Relaxed structures: Cs2Na3LiAs2

One point defect at a time was put into Cs2Na3LiAs2: Li vacancy; Cs vacancy (site 2 of 2). The perfect cell has 32 atoms. Its lattice was held, and the atoms relaxed.

A neutral Li vacancy in Cs2Na3LiAs2 (Pm), 32-atom cell, relaxed in r2SCAN:
31
Lattice="-7.0716 0 -7.2355 7.2571 0 -7.2631 7.1644 -9.9485 -0.0138" pbc="T T T"
Cs 7.312 -9.921 -14.38
As 3.803 -5.078 -12.719
Na 2.216 -2.661 -12.345
Li 5.185 -7.461 -12.07
Na 1.673 -0.047 -10.91
Na 5.819 -4.963 -10.742
Na -1.346 -0.011 -10.728
Na 1.754 -4.958 -10.476
As 7.385 -7.461 -10.405
As 0.037 -2.552 -10.34
Cs -3.356 -2.742 -8.482
Cs 3.809 -2.232 -8.496
Cs 10.946 -7.461 -8.35
Cs 3.864 -7.461 -8.317
Cs 7.204 -4.968 -7.286
Cs 0.04 -0.006 -7.272
Cs 0.055 -5.002 -7.117
As 3.691 -4.695 -5.715
As -3.473 -0.28 -5.701
As 10.874 -9.844 -5.483
Na 2.123 -2.313 -5.095
Na 2.801 -7.461 -4.957
Na 9.279 -7.461 -4.872
Li 5.08 -2.586 -4.824
Li -2.085 -2.388 -4.81
Na 5.765 -9.562 -3.826
Na 5.765 -5.36 -3.826
Na 1.58 -4.927 -3.661
Na 1.661 -0.016 -3.227
As -0.056 -2.422 -3.091
As 7.375 -7.461 -2.632

A neutral Li vacancy in Cs2Na3LiAs2 (Pm), 32-atom cell, relaxed in PBEsol:
31
Lattice="-6.8681 0 -7.2429 7.0672 0 -7.289 6.9677 -9.9157 -0.023" pbc="T T T"
Cs 7.134 -9.881 -14.437
As 3.708 -5.066 -12.822
Na 2.116 -2.655 -12.392
Li 5.068 -7.437 -12.121
Na 1.682 -0.048 -10.929
Na 5.632 -4.948 -10.757
Na -1.336 -0.01 -10.734
Na 1.774 -4.937 -10.471
As 7.202 -7.437 -10.376
As 0.045 -2.539 -10.285
Cs -3.256 -2.744 -8.463
Cs 3.711 -2.214 -8.486
Cs 3.776 -7.437 -8.315
Cs 10.647 -7.437 -8.35
Cs 7.026 -4.95 -7.362
Cs 0.059 -0.008 -7.339
Cs 0.067 -4.992 -7.148
As 3.606 -4.671 -5.816
As -3.362 -0.287 -5.793
As 10.576 -9.808 -5.579
Na 2.016 -2.303 -5.126
Na 2.753 -7.437 -4.98
Na 8.963 -7.437 -4.908
Li 4.959 -2.57 -4.854
Li -2.009 -2.388 -4.831
Na 5.605 -9.523 -3.847
Na 5.605 -5.35 -3.847
Na 1.583 -4.91 -3.663
Na 1.675 -0.02 -3.205
As -0.055 -2.419 -3.019
As 7.178 -7.437 -2.57

A neutral Cs vacancy (site 2 of 2) in Cs2Na3LiAs2 (Pm), 32-atom cell, spin-polarized, relaxed in r2SCAN:
31
Lattice="-7.0716 0 -7.2355 7.2571 0 -7.2631 7.1644 -9.9485 -0.0138" pbc="T T T"
As 3.909 -4.842 -12.754
Na 2.255 -2.389 -12.26
Li 5.229 -7.461 -12.085
Na 1.741 -4.994 -10.813
Na 5.916 -4.922 -10.767
Na -1.248 -0.052 -10.753
Na 8.989 -9.843 -10.537
As 7.196 -7.461 -10.346
As 0.113 -2.54 -10.232
Cs 3.723 -7.461 -8.526
Cs 3.751 -2.525 -8.405
Cs -3.413 -2.449 -8.392
Cs 14.277 -9.796 -7.256
Cs -0.052 -5.127 -7.228
Cs 7.237 -9.911 -7.143
Cs 7.237 -5.012 -7.143
As 3.756 -9.923 -5.546
Na 9.569 -7.461 -5.517
As 3.756 -4.999 -5.546
As 3.817 -0.132 -5.505
Na 2.212 -7.461 -4.984
Na 2.162 -2.585 -5.011
Li 5.104 -7.461 -4.932
Li 5.123 -2.554 -4.811
Li -2.041 -2.421 -4.797
Na 8.813 -9.929 -3.577
Na 5.681 -9.849 -3.421
As 7.322 -7.461 -3.448
Na 5.681 -5.074 -3.421
Na 1.732 -5.08 -3.274
As 0.021 -2.434 -2.983

A neutral Cs vacancy (site 2 of 2) in Cs2Na3LiAs2 (Pm), 32-atom cell, spin-polarized, relaxed in PBEsol:
31
Lattice="-6.8681 0 -7.2429 7.0672 0 -7.289 6.9677 -9.9157 -0.023" pbc="T T T"
As 3.809 -4.806 -12.901
Na 2.15 -2.353 -12.293
Li 5.118 -7.437 -12.169
Na 1.744 -4.965 -10.843
Na 5.739 -4.902 -10.832
Na -1.228 -0.056 -10.809
Na 8.815 -9.785 -10.525
As 6.984 -7.437 -10.313
As 0.118 -2.522 -10.165
Cs 3.646 -7.437 -8.499
Cs 3.656 -2.556 -8.388
Cs -3.312 -2.402 -8.365
Cs -0.026 -5.109 -7.294
Cs 7.058 -9.905 -7.219
Cs 7.058 -4.969 -7.219
As 3.674 -9.876 -5.606
As 3.674 -4.998 -5.606
As 3.709 -0.152 -5.635
Na 9.253 -7.437 -5.529
Na 2.097 -7.437 -5.038
Li 5.019 -7.437 -4.95
Na 2.051 -2.605 -5.027
Li 5.005 -2.557 -4.838
Li -1.962 -2.401 -4.815
Na 8.613 -9.909 -3.6
Na 5.504 -9.817 -3.405
Na 5.504 -5.057 -3.405
As 7.15 -7.437 -3.322
Na 1.748 -5.089 -3.236
As 0.018 -2.435 -2.899
Cs 6.842 -9.765 -0.051
